Relaxed structures: NbPt

In NbPt, a fraction x of the Nb atoms was replaced by Zn. Every composition used one cell of 8 atoms with 4 of these sites, and the atoms and the lattice relaxed.

NbPt (P4/mmm), relaxed in TM (VASP):
{"group": "P4/mmm", "cell": {"a": 2.791, "c": 4.091}, "sites": [["Nb", "1a", 0, 0, 0], ["Pt", "1d", 0.5, 0.5, 0.5]]}

Nb3ZnPt4 (I4/mmm), relaxed in PBEsol (our DFT code):
{"group": "I4/mmm", "cell": {"a": 5.553, "c": 8.069}, "sites": [["Nb", "2b", 0, 0, 0.5], ["Nb", "4c", 0, 0.5, 0], ["Pt", "8f", 0.25, 0.25, 0.25], ["Zn", "2a", 0, 0, 0]]}

Nb3ZnPt4 (I4/mmm), relaxed in r2SCAN+SOC (our DFT code):
{"group": "I4/mmm", "cell": {"a": 5.585, "c": 8.113}, "sites": [["Nb", "2b", 0, 0, 0.5], ["Nb", "4c", 0, 0.5, 0], ["Pt", "8f", 0.25, 0.25, 0.25], ["Zn", "2a", 0, 0, 0]]}

Nb3ZnPt4 (I4/mmm), relaxed in HSE06 (our DFT code):
{"group": "I4/mmm", "cell": {"a": 5.562, "c": 8.114}, "sites": [["Nb", "2b", 0, 0, 0.5], ["Nb", "4c", 0, 0.5, 0], ["Pt", "8f", 0.25, 0.25, 0.25], ["Zn", "2a", 0, 0, 0]]}

NbZnPt2 (P4/mmm), relaxed in PBEsol (our DFT code):
{"group": "P4/mmm", "cell": {"a": 3.931, "c": 3.94}, "sites": [["Nb", "1c", 0.5, 0.5, 0], ["Pt", "2e", 0, 0.5, 0.5], ["Zn", "1a", 0, 0, 0]]}

NbZnPt2 (P4/mmm), relaxed in TM (VASP):
{"group": "P4/mmm", "cell": {"a": 3.93, "c": 3.949}, "sites": [["Nb", "1c", 0.5, 0.5, 0], ["Pt", "2e", 0, 0.5, 0.5], ["Zn", "1a", 0, 0, 0]]}

NbZnPt2 (P4/mmm), relaxed in r2SCAN+SOC (our DFT code):
{"group": "P4/mmm", "cell": {"a": 3.958, "c": 3.949}, "sites": [["Nb", "1c", 0.5, 0.5, 0], ["Pt", "2e", 0, 0.5, 0.5], ["Zn", "1a", 0, 0, 0]]}

NbZnPt2 (P4/mmm), relaxed in HSE06 (our DFT code):
{"group": "P4/mmm", "cell": {"a": 3.957, "c": 3.941}, "sites": [["Nb", "1c", 0.5, 0.5, 0], ["Pt", "2e", 0, 0.5, 0.5], ["Zn", "1a", 0, 0, 0]]}

NbZn3Pt4 (I4/mmm), relaxed in PBEsol (our DFT code):
{"group": "I4/mmm", "cell": {"a": 5.674, "c": 7.304}, "sites": [["Nb", "2b", 0, 0, 0.5], ["Pt", "8f", 0.25, 0.25, 0.25], ["Zn", "2a", 0, 0, 0], ["Zn", "4c", 0, 0.5, 0]]}

NbZn3Pt4 (I4/mmm), relaxed in r2SCAN+SOC (our DFT code):
{"group": "I4/mmm", "cell": {"a": 5.713, "c": 7.308}, "sites": [["Nb", "2b", 0, 0, 0.5], ["Pt", "8f", 0.25, 0.25, 0.25], ["Zn", "2a", 0, 0, 0], ["Zn", "4c", 0, 0.5, 0]]}

NbZn3Pt4 (I4/mmm), relaxed in HSE06 (our DFT code):
{"group": "I4/mmm", "cell": {"a": 5.724, "c": 7.299}, "sites": [["Nb", "2b", 0, 0, 0.5], ["Pt", "8f", 0.25, 0.25, 0.25], ["Zn", "2a", 0, 0, 0], ["Zn", "4c", 0, 0.5, 0]]}

ZnPt (P4/mmm), relaxed in TM (VASP):
{"group": "P4/mmm", "cell": {"a": 2.839, "c": 3.467}, "sites": [["Pt", "1d", 0.5, 0.5, 0.5], ["Zn", "1a", 0, 0, 0]]}

ZnPt (P4/mmm), relaxed in r2SCAN+SOC (our DFT code):
{"group": "P4/mmm", "cell": {"a": 2.848, "c": 3.482}, "sites": [["Pt", "1d", 0.5, 0.5, 0.5], ["Zn", "1a", 0, 0, 0]]}
